Relaxed structures: AlGaAsSb

In AlGaAsSb, every Al atom was replaced by B or In. Each began in the structure of AlGaAsSb, and the atoms and the lattice relaxed within its symmetry.

AlGaAsSb (Cc), relaxed in r2SCAN (our DFT code):
{"group": "Cc", "cell": {"a": 8.369, "b": 8.369, "c": 7.229, "beta": 125.33}, "sites": [["Al", "4a", 0.237, 0.3884, 0.7501], ["As", "4a", 0.1249, 0.3748, 0], ["Ga", "4a", 0.2624, 0.1369, 0.2499], ["Sb", "4a", 0.1257, 0.1245, 0.5]]}

AlGaAsSb (Cc), relaxed in r2SCAN-L (VASP):
{"group": "Cc", "cell": {"a": 8.368, "b": 8.368, "c": 7.229, "beta": 125.25}, "sites": [["Al", "4a", 0.2374, 0.3886, 0.7505], ["As", "4a", 0.1254, 0.3753, 0.0001], ["Ga", "4a", 0.2621, 0.1363, 0.2495], ["Sb", "4a", 0.1251, 0.1255, 0.4999]]}

AlGaAsSb (Cc), relaxed in HISS (our DFT code):
{"group": "Cc", "cell": {"a": 8.329, "b": 8.329, "c": 7.196, "beta": 125.34}, "sites": [["Al", "4a", 0.2372, 0.3881, 0.7501], ["As", "4a", 0.1246, 0.3745, 0], ["Ga", "4a", 0.2622, 0.1368, 0.2499], ["Sb", "4a", 0.126, 0.1243, 0.5]]}

GaBAsSb (Cc), relaxed in PBEsol (our DFT code):
{"group": "Cc", "cell": {"a": 7.76, "b": 7.76, "c": 6.501, "beta": 125.55}, "sites": [["As", "4a", 0.1005, 0.4014, 0.9997], ["B", "4a", 0.0121, 0.3902, 0.2499], ["Ga", "4a", 0.4851, 0.3633, 0.25], ["Sb", "4a", 0.1523, 0.1504, 0.5004]]}

GaBAsSb (Cc), relaxed in r2SCAN-L (VASP):
{"group": "Cc", "cell": {"a": 7.805, "b": 7.803, "c": 6.547, "beta": 125.51}, "sites": [["As", "4a", 0.1487, 0.4005, 0.0003], ["B", "4a", 0.238, 0.3898, 0.7501], ["Ga", "4a", 0.2646, 0.1366, 0.25], ["Sb", "4a", 0.0987, 0.1494, 0.4996]]}

GaBAsSb (Cc), relaxed in HSE06 (our DFT code):
{"group": "Cc", "cell": {"a": 7.781, "b": 7.78, "c": 6.524, "beta": 125.56}, "sites": [["As", "4a", 0.1494, 0.4012, 0.0003], ["B", "4a", 0.2381, 0.3897, 0.7501], ["Ga", "4a", 0.2646, 0.1366, 0.25], ["Sb", "4a", 0.0979, 0.1503, 0.4996]]}

GaBAsSb (Cc), relaxed in HISS (our DFT code):
{"group": "Cc", "cell": {"a": 7.733, "b": 7.731, "c": 6.498, "beta": 125.52}, "sites": [["As", "4a", 0.1488, 0.4005, 0.0002], ["B", "4a", 0.2382, 0.3895, 0.75], ["Ga", "4a", 0.2645, 0.1367, 0.2501], ["Sb", "4a", 0.0985, 0.1496, 0.4997]]}

GaBAsSb (Cc), relaxed in LDA (CP2K):
{"group": "Cc", "cell": {"a": 7.698, "b": 7.697, "c": 6.464, "beta": 125.49}, "sites": [["As", "4a", 0.1493, 0.4011, 0.0002], ["B", "4a", 0.2382, 0.3897, 0.75], ["Ga", "4a", 0.2643, 0.1364, 0.2501], ["Sb", "4a", 0.0982, 0.1499, 0.4997]]}

InGaAsSb (Cc), relaxed in LDA (CP2K):
{"group": "Cc", "cell": {"a": 8.571, "b": 8.573, "c": 7.349, "beta": 125.24}, "sites": [["As", "4a", 0.1362, 0.3867, 0.0001], ["Ga", "4a", 0.2392, 0.3873, 0.75], ["In", "4a", 0.2619, 0.1353, 0.2499], ["Sb", "4a", 0.1126, 0.1368, 0.5]]}
